Crystal record: Bi4Te4SO (P2/m)

Bi4Te4SO was built from Bi2Te2S (R-3m) by replacing 50% of the S by O in an ordered pattern.

The geometry is from rev-vdW-DF2 (VASP, 520 eV cutoff) under symmetry constraints. Values from the hybrid HSE06+D3(BJ) (VASP) and the machine-learned potential SevenNet-l3i5+D3(BJ) follow a separate relaxation.

Computing times, on virtual CPUs of a shared Intel Xeon server
Method | k-points | One run
rev-vdW-DF2 (VASP) | 6×4×3 | 3.2 min on 2 CPUs
r2SCAN+D3(BJ) (VASP) | 6×4×3 | 2.7 min on 4 CPUs
SCAN+rVV10 (VASP) | 6×4×3 | 2.3 min on 8 CPUs
B3LYP (VASP) | 3×2×2 | 6.6 min on 6 CPUs
HSE06+D3(BJ) (VASP) | 4×2×2 | 7.9 min on 16 CPUs
SevenNet-l3i5+D3(BJ) | n/a | under 1 s on 1 CPU
One run is the wall time to compute the 10-atom cell from scratch, at fixed geometry with those k-points, plus any analysis of its bands, orbitals and charges, which differs between methods. Semilocal runs correct the energies, forces and stresses of HSE06+D3(BJ) (VASP) for a coarse k-mesh, and a single run's time leaves them out.

A machine-learned potential finds that this structure, once disturbed, distorts and gains at least 15 meV per atom. Spin-orbit coupling is left out of the properties listed below, though the crystal holds Bi and Te. The formation energy's elemental references include the S8 molecule. HSE06+D3(BJ) (VASP): In tests on layered crystals, this functional made a layer's own lattice about 1% too small, and put the layers about 3% too close. The HSE06+D3(BJ) k-mesh is coarse, which can put its gap about 0.05 eV off.

Property | Method and value
Band gap (eV) | rev-vdW-DF2 gives 0.18, HSE06+D3(BJ) gives 0.45
Formation energy (eV/atom) | rev-vdW-DF2 gives −0.368, HSE06+D3(BJ) gives −0.346, SevenNet-l3i5+D3(BJ) gives −0.389
Volume per atom (Å³) | rev-vdW-DF2 gives 29.57, HSE06+D3(BJ) gives 27.47, SevenNet-l3i5+D3(BJ) gives 28.35
Bulk modulus (GPa) | rev-vdW-DF2 gives 33, SevenNet-l3i5+D3(BJ) gives 41

The rev-vdW-DF2 gap is so narrow that the bands may be crossed or inverted. The hybrid B3LYP in the program VASP disagrees on the band gap, giving 0.98 eV.

At 0 K, rev-vdW-DF2 finds it unstable, with imaginary vibration at the zone centre (down to 113i cm⁻¹).

data_Bi4Te4SO
_symmetry_space_group_name_H-M 'P2/m'
_symmetry_Int_Tables_number 10
_cell_length_a 7.222
_cell_length_b 4.182
_cell_length_c 10.065
_cell_angle_alpha 90
_cell_angle_beta 103.35
_cell_angle_gamma 90
loop_
_atom_site_label
_atom_site_fract_x
_atom_site_fract_y
_atom_site_fract_z
O1 0 0 0
S1 0.5 0.5 0
Te1 0.2213 0 0.6698
Te2 0.2782 0.5 0.3592
Bi1 0.1 0.5 0.8523
Bi2 0.369 0 0.1655